Computed properties of GeScInTe4 (R3m)

This crystal was modelled from GeBiSbTe4 (R3m; itself made from GeSb2Te4 by substitution) by replacing Bi by Sc, then replacing Sb by In.

How was it computed?
We optimised the atoms and lattice with plane-wave rev-vdW-DF2 in VASP, keeping the symmetry.

Computing times, on virtual CPUs of a shared server
Method | k-points | One run
rev-vdW-DF2 (VASP) | 10×10×10 | 2.9 min on 8 CPUs
r2SCAN (VASP) | 10×10×10 | 3.8 min on 16 CPUs
One run is the wall time to compute the 7-atom cell from scratch, at fixed geometry with those k-points, plus any analysis of its bands, orbitals and charges, which differs between methods.

The density of states is a broadened average over interpolated bands, and can be 20% or more from the value at the Fermi level itself.

Where are the atoms?
The crystal is trigonal (R3m). Its primitive cell in extended XYZ format, in Å:
7
Lattice="2.0797 -3.6021 0 2.0797 3.6021 0 -2.0797 1.2007 13.8692" pbc="T T T"
Ge 0 2.401 9.865
In 2.08 -1.201 3.948
Te 2.08 1.201 8.389
Te 0 0 5.51
Te 2.08 1.201 1.727
Te 0 0 12.208
Sc 2.08 1.201 13.83

What does the calculation predict?
Property | rev-vdW-DF2
Formation energy (eV/atom) | −0.524
Volume per atom (Å³) | 29.68
Density of states at E_F (states/eV per atom) | 0.35

It has no band gap in rev-vdW-DF2.

What is known of its stability?
At 0 K, local-orbital LDA in the program CP2K finds no imaginary vibration at the zone centre.